Relaxed structures: CuMoO4

In CuMoO4, one Cu atom in 4 was replaced by V, Ru or W. All runs used one cell of 24 atoms, in which the atoms and the lattice relaxed.

V substituting for Cu in CuMoO4 (P-1), 1 in 4, spin-polarized, not the ground state, relaxed in PBEsol:
24
Lattice="-4.4367 4.942 0.3444 4.7125 4.8112 -0.4418 4.1706 -0.0832 -6.074" pbc="T T T"
O 7.79 5.16 -5.669
O 5.664 6.916 -5.665
O 5.429 1.943 -5.408
O 3.059 5.132 -5.4
Mo 6.694 3.622 -5.284
Mo 2.035 3.604 -4.943
Cu 4.471 6.014 -4.246
O 5.542 4.323 -4.135
O 3.312 2.739 -3.942
V -0.002 6.139 -3.872
O 3.425 7.708 -3.91
O 0.926 4.497 -3.766
O 3.458 5.26 -2.417
O 1.066 6.789 -2.385
Cu 4.503 3.567 -2.276
O 1.012 1.937 -2.207
O -1.045 5.371 -2.186
Cu 0.009 3.646 -1.894
Mo 2.374 6.088 -1.292
Mo -2.141 6.058 -0.944
O 1.422 4.551 -0.748
O -1.261 2.785 -0.541
O -1.192 7.619 -0.5
O -3.195 4.572 -0.425

Ru substituting for Cu in CuMoO4 (P-1), 1 in 4, spin-polarized, not the ground state, relaxed in PBEsol:
24
Lattice="-4.4678 5.013 0.3216 4.6534 4.8003 -0.3897 4.1179 -0.137 -6.0024" pbc="T T T"
O 7.613 5.09 -5.643
O 5.551 6.88 -5.553
O 5.427 1.896 -5.454
O 3.011 5.119 -5.345
Mo 6.549 3.496 -5.176
Mo 1.984 3.602 -4.875
Cu 4.381 6.006 -4.17
O 5.463 4.257 -3.995
O 3.247 2.744 -3.87
O 3.338 7.758 -3.849
O 0.891 4.471 -3.695
Ru -0.17 6.114 -3.695
O 3.389 5.289 -2.428
O 1.034 6.85 -2.318
O 0.978 1.942 -2.222
Cu 4.464 3.574 -2.227
O -1.146 5.393 -2.139
Cu -0.054 3.66 -1.874
Mo 2.332 6.084 -1.236
Mo -2.261 6.172 -0.878
O 1.353 4.554 -0.729
O -1.275 2.822 -0.536
O -1.215 7.706 -0.546
O -3.244 4.639 -0.392

W substituting for Cu in CuMoO4 (P-1), 1 in 4, spin-polarized, not the ground state, relaxed in PBEsol:
24
Lattice="-4.4954 5.0274 0.3241 4.7234 4.8491 -0.3951 4.165 -0.1196 -6.0437" pbc="T T T"
O 7.764 5.179 -5.625
O 5.653 6.962 -5.592
O 5.46 1.908 -5.427
O 3.056 5.151 -5.38
Mo 6.636 3.545 -5.223
Mo 2.014 3.633 -5.017
Cu 4.454 6.063 -4.213
O 5.55 4.305 -4.053
O 3.321 2.721 -3.965
O 3.395 7.824 -3.904
O 0.885 4.558 -3.785
W -0.142 6.154 -3.684
O 3.441 5.315 -2.421
O 1.079 6.86 -2.348
O 1.01 1.981 -2.213
Cu 4.518 3.617 -2.19
O -1.14 5.462 -2.167
Cu -0.02 3.682 -1.836
Mo 2.414 6.107 -1.22
Mo -2.284 6.228 -0.854
O 1.415 4.588 -0.73
O -1.282 2.829 -0.567
O -1.223 7.751 -0.541
O -3.257 4.661 -0.422
